Crystal record: K2InBr5 (C2)

This crystal was built from K2SbBr5 (C2) by replacing Sb by In.

How was it computed?
The geometry is from r2SCAN (our DFT code, 500 eV cutoff) under symmetry constraints. Single-point runs followed with the hybrid HSE06 (our DFT code). Values from PBEsol (our DFT code) follow a separate relaxation.

Computing times, on virtual CPUs of a shared AMD EPYC server
Method | k-points | One run
r2SCAN (our DFT code) | 5×5×3 | 86 s on 1 CPU
PBEsol (our DFT code) | 5×5×3 | 39 s on 1 CPU
r2SCAN+D3(BJ) (our DFT code) | 5×5×3 | 89 s on 2 CPUs
rMS-RPBEl (VASP) | 5×5×3 | not given
HSE06 (our DFT code) | 3×3×2 | 71 s on 1 CPU
HSEsol (our DFT code) | 3×3×2 | 72 s on 1 CPU
One run is the wall time to compute the 8-atom cell from scratch, at fixed geometry with those k-points, plus any analysis of its bands, orbitals and charges, which differs between methods.

The cell's proportions changed by 26% as it relaxed. The formation energy's elemental references include the Br2 molecule.

Where are the atoms?
data_K2InBr5
_symmetry_space_group_name_H-M 'C2'
_symmetry_Int_Tables_number 5
_cell_length_a 13.922
_cell_length_b 6.657
_cell_length_c 8.385
_cell_angle_alpha 90
_cell_angle_beta 123.93
_cell_angle_gamma 90
loop_
_atom_site_label
_atom_site_fract_x
_atom_site_fract_y
_atom_site_fract_z
K1 0.2214 0.0392 0.7593
Br1 0 0.4377 0
Br2 0.0305 0.8954 0.3065
Br3 0.2329 0.0371 0.1679
In1 0 0.0522 0

What does the calculation predict?
Property | r2SCAN | HSE06 | PBEsol
Band gap (eV) | 3.24 | 3.92 | 2.73
Formation energy (eV/atom) | −1.612 | n/a | −1.422
Volume per atom (Å³) | 40.30 | n/a | 39.09
Mean static permittivity | 4.9 | n/a | n/a
Bulk modulus (GPa) | n/a | n/a | 8
Harmonic-mean electron mass (m_e) | 0.590 | n/a | 0.514

In r2SCAN the gap is indirect; the valence edge is mainly Br p; the conduction edge is mainly In s and Br p. rMS-RPBEl in the program VASP disagrees on the volume per atom, giving 47.34 Å³.

What is known of its stability?
At 0 K, r2SCAN finds no imaginary vibration at the zone centre, though PBEsol finds a vibration that is very soft or unstable.